Relaxed structures: Ni2MnGa

Films of Ni2MnGa with (100) faces were cut to different thicknesses. Each has the bulk's composition, and bare surfaces. Indices refer to the conventional cell of the ordered crystal (I4/mmm). On the tetragonal axes of the simpler crystal in which Mn and Ga aren't told apart, (100) is of the type {110}. The in-plane lattice was held at the bulk's, and all atoms relaxed.

Ni2MnGa (I4/mmm), spin-polarized, relaxed in PBE (GPAW):
{"group": "I4/mmm", "cell": {"a": 3.804, "c": 6.748}, "sites": [["Ga", "2a", 0, 0, 0], ["Mn", "2b", 0, 0, 0.5], ["Ni", "4d", 0, 0.5, 0.25]]}

The (100) surface of Ni2MnGa (I4/mmm), 3.8 Å film, spin-polarized, relaxed in PBE (GPAW):
8
Lattice="3.8037 0 0 0 6.7479 0 0 0 14.9013" pbc="T T F"
Mn 1.902 0 6.325
Ga 1.902 3.374 6.447
Ni 0 1.849 6.659
Ni 0 4.899 6.659
Ni 1.902 1.525 8.242
Ni 1.902 5.223 8.242
Ga 0 0 8.454
Mn 0 3.374 8.576

The (100) surface of Ni2MnGa (I4/mmm), 5.7 Å film, spin-polarized, relaxed in PBE (GPAW):
12
Lattice="3.8037 0 0 0 6.7479 0 0 0 16.8025" pbc="T T F"
Mn 1.902 0 6.404
Ga 1.902 3.374 6.418
Ni 0 1.763 6.626
Ni 0 4.985 6.626
Ga 0 0 8.401
Ni 1.902 1.668 8.401
Mn 0 3.374 8.401
Ni 1.902 5.08 8.401
Ni 0 1.763 10.177
Ni 0 4.985 10.177
Mn 1.902 0 10.399
Ga 1.902 3.374 10.385

The (100) surface of Ni2MnGa (I4/mmm), 7.6 Å film, spin-polarized, relaxed in PBE (GPAW):
16
Lattice="3.8037 0 0 0 6.7479 0 0 0 18.7038" pbc="T T F"
Mn 1.902 0 6.411
Ga 1.902 3.374 6.393
Ni 0 1.791 6.612
Ni 0 4.957 6.612
Ga 0 0 8.364
Ni 1.902 1.685 8.401
Mn 0 3.374 8.425
Ni 1.902 5.063 8.401
Mn 1.902 0 10.279
Ni 0 1.689 10.303
Ga 1.902 3.374 10.34
Ni 0 5.059 10.303
Ni 1.902 1.583 12.091
Ni 1.902 5.164 12.091
Ga 0 0 12.31
Mn 0 3.374 12.293
